Relaxed structures: La3Zn2Al

The outermost plane of Al on both faces of a (110) film of La3Zn2Al was replaced by Ga, Cd or In. The film has 30 atoms in its cell. They relaxed, at the in-plane lattice that an earlier step gave it.

A (110) film of La3Zn2Al, about 13 Å thick, relaxed in PBEsol:
30
Lattice="11.3735 0 0 0 5.1847 0 0 0 23.3695" pbc="T T F"
La 0 2.592 6.486
La 3.769 2.592 6.476
La 7.605 2.592 6.476
Zn 1.99 0 6.661
Zn 9.384 0 6.661
Al 5.687 0 6.76
La 0 0 9.029
Zn 1.823 2.592 8.972
Al 5.687 2.592 9.017
Zn 9.55 2.592 8.972
La 3.686 0 9.275
La 7.688 0 9.275
Zn 1.666 0 11.685
Al 5.687 0 11.685
Zn 9.708 0 11.685
La 0 2.592 11.685
La 3.757 2.592 11.685
La 7.616 2.592 11.685
La 3.686 0 14.095
La 7.688 0 14.095
La 0 0 14.34
Zn 1.823 2.592 14.397
Al 5.687 2.592 14.352
Zn 9.55 2.592 14.397
Al 5.687 0 16.609
Zn 1.99 0 16.709
Zn 9.384 0 16.709
La 0 2.592 16.883
La 3.769 2.592 16.893
La 7.605 2.592 16.893

A (110) film of La3Zn2Al, about 13 Å thick, relaxed in r2SCAN:
30
Lattice="11.3735 0 0 0 5.1847 0 0 0 23.3695" pbc="T T F"
La 0 2.592 6.286
La 3.762 2.592 6.266
La 7.612 2.592 6.266
Zn 2.049 0 6.563
Zn 9.325 0 6.563
Al 5.687 0 6.695
Zn 1.824 2.592 8.813
Zn 9.549 2.592 8.813
La 0 0 8.936
Al 5.687 2.592 8.866
La 3.675 0 9.256
La 7.698 0 9.256
Zn 1.61 0 11.685
Al 5.687 0 11.685
Zn 9.764 0 11.685
La 0 2.592 11.685
La 3.778 2.592 11.685
La 7.596 2.592 11.685
La 3.675 0 14.114
La 7.698 0 14.114
La 0 0 14.433
Al 5.687 2.592 14.503
Zn 1.824 2.592 14.557
Zn 9.549 2.592 14.557
Al 5.687 0 16.675
Zn 2.049 0 16.807
Zn 9.325 0 16.807
La 0 2.592 17.083
La 3.762 2.592 17.103
La 7.612 2.592 17.103

A (110) film of La3Zn2Al, about 13 Å thick, with Ga for the outermost Al, relaxed in PBEsol:
30
Lattice="11.3735 0 0 0 5.1847 0 0 0 23.4176" pbc="T T F"
La 0 2.592 6.506
La 3.81 2.592 6.538
La 7.564 2.592 6.538
Zn 1.944 0 6.677
Zn 9.429 0 6.677
Ga 5.687 0 6.798
Zn 1.817 2.592 8.995
Zn 9.556 2.592 8.995
La 0 0 9.086
Al 5.687 2.592 9.118
La 3.696 0 9.266
La 7.678 0 9.266
Zn 1.705 0 11.709
Al 5.687 0 11.709
Zn 9.668 0 11.709
La 0 2.592 11.709
La 3.732 2.592 11.709
La 7.642 2.592 11.709
La 3.696 0 14.152
La 7.678 0 14.152
La 0 0 14.332
Al 5.687 2.592 14.299
Zn 1.817 2.592 14.423
Zn 9.556 2.592 14.423
Ga 5.687 0 16.619
Zn 1.944 0 16.741
Zn 9.429 0 16.741
La 0 2.592 16.911
La 3.81 2.592 16.88
La 7.564 2.592 16.88

A (110) film of La3Zn2Al, about 13 Å thick, with Ga for the outermost Al, relaxed in r2SCAN:
30
Lattice="11.3735 0 0 0 5.1847 0 0 0 23.4176" pbc="T T F"
La 0 2.592 6.326
La 3.804 2.592 6.359
La 7.569 2.592 6.359
Zn 1.978 0 6.567
Zn 9.396 0 6.567
Ga 5.687 0 6.696
Zn 1.809 2.592 8.87
Zn 9.564 2.592 8.87
La 0 0 9.007
Al 5.687 2.592 9.008
La 3.691 0 9.235
La 7.683 0 9.235
Zn 1.666 0 11.709
Al 5.687 0 11.709
Zn 9.707 0 11.709
La 0 2.592 11.709
La 3.743 2.592 11.709
La 7.63 2.592 11.709
La 3.691 0 14.183
La 7.683 0 14.183
La 0 0 14.411
Al 5.687 2.592 14.409
Zn 1.809 2.592 14.547
Zn 9.564 2.592 14.547
Ga 5.687 0 16.721
Zn 1.978 0 16.851
Zn 9.396 0 16.851
La 0 2.592 17.091
La 3.804 2.592 17.059
La 7.569 2.592 17.059

A (110) film of La3Zn2Al, about 13 Å thick, with Cd for the outermost Al, relaxed in PBEsol:
30
Lattice="11.3735 0 0 0 5.1847 0 0 0 23.4176" pbc="T T F"
La 0 2.592 6.527
La 3.699 2.592 6.542
La 7.675 2.592 6.542
Zn 1.875 0 6.686
Cd 5.687 0 6.657
Zn 9.498 0 6.686
Zn 1.811 2.592 9.022
Al 5.687 2.592 9.025
Zn 9.563 2.592 9.022
La 0 0 9.16
La 3.706 0 9.235
La 7.667 0 9.235
Zn 1.784 0 11.709
Al 5.687 0 11.709
Zn 9.589 0 11.709
La 0 2.592 11.709
La 3.752 2.592 11.709
La 7.622 2.592 11.709
La 3.706 0 14.182
La 7.667 0 14.182
La 0 0 14.258
Zn 1.811 2.592 14.395
Al 5.687 2.592 14.393
Zn 9.563 2.592 14.395
Zn 1.875 0 16.731
Zn 9.498 0 16.731
Cd 5.687 0 16.761
La 0 2.592 16.891
La 3.699 2.592 16.876
La 7.675 2.592 16.876

A (110) film of La3Zn2Al, about 13 Å thick, with Cd for the outermost Al, relaxed in r2SCAN:
30
Lattice="11.3735 0 0 0 5.1847 0 0 0 23.4176" pbc="T T F"
La 0 2.592 6.346
La 3.7 2.592 6.363
La 7.674 2.592 6.363
Zn 1.901 0 6.577
Cd 5.687 0 6.566
Zn 9.472 0 6.577
Zn 1.805 2.592 8.893
Al 5.687 2.592 8.901
Zn 9.569 2.592 8.893
La 0 0 9.081
La 3.707 0 9.208
La 7.666 0 9.208
Zn 1.748 0 11.709
Al 5.687 0 11.709
Zn 9.625 0 11.709
La 0 2.592 11.709
La 3.767 2.592 11.709
La 7.607 2.592 11.709
La 3.707 0 14.209
La 7.666 0 14.209
La 0 0 14.336
Zn 1.805 2.592 14.524
Al 5.687 2.592 14.516
Zn 9.569 2.592 14.524
Zn 1.901 0 16.841
Zn 9.472 0 16.841
Cd 5.687 0 16.851
La 0 2.592 17.071
La 3.7 2.592 17.054
La 7.674 2.592 17.054

A (110) film of La3Zn2Al, about 13 Å thick, with In for the outermost Al, relaxed in PBEsol:
30
Lattice="11.3735 0 0 0 5.1847 0 0 0 23.4176" pbc="T T F"
La 0 2.592 6.506
La 3.687 2.592 6.49
La 7.686 2.592 6.49
In 5.687 0 6.636
Zn 1.947 0 6.673
Zn 9.427 0 6.673
Zn 1.806 2.592 9.023
Al 5.687 2.592 9.023
Zn 9.568 2.592 9.023
La 0 0 9.059
La 3.68 0 9.297
La 7.693 0 9.297
Zn 1.671 0 11.709
Al 5.687 0 11.709
Zn 9.702 0 11.709
La 0 2.592 11.709
La 3.756 2.592 11.709
La 7.618 2.592 11.709
La 3.68 0 14.121
La 7.693 0 14.121
La 0 0 14.359
Zn 1.806 2.592 14.395
Al 5.687 2.592 14.395
Zn 9.568 2.592 14.395
Zn 1.947 0 16.745
Zn 9.427 0 16.745
In 5.687 0 16.782
La 0 2.592 16.912
La 3.687 2.592 16.927
La 7.686 2.592 16.927

A (110) film of La3Zn2Al, about 13 Å thick, with In for the outermost Al, relaxed in r2SCAN:
30
Lattice="11.3735 0 0 0 5.1847 0 0 0 23.4176" pbc="T T F"
La 0 2.592 6.324
La 3.679 2.592 6.284
La 7.695 2.592 6.284
Zn 1.99 0 6.574
In 5.687 0 6.552
Zn 9.384 0 6.574
Zn 1.809 2.592 8.884
Al 5.687 2.592 8.887
Zn 9.564 2.592 8.884
La 0 0 8.982
La 3.677 0 9.267
La 7.697 0 9.267
Zn 1.635 0 11.709
Al 5.687 0 11.709
Zn 9.739 0 11.709
La 0 2.592 11.709
La 3.771 2.592 11.709
La 7.602 2.592 11.709
La 3.677 0 14.15
La 7.697 0 14.15
La 0 0 14.435
Zn 1.809 2.592 14.534
Al 5.687 2.592 14.531
Zn 9.564 2.592 14.534
Zn 1.99 0 16.843
Zn 9.384 0 16.843
In 5.687 0 16.865
La 0 2.592 17.094
La 3.679 2.592 17.134
La 7.695 2.592 17.134
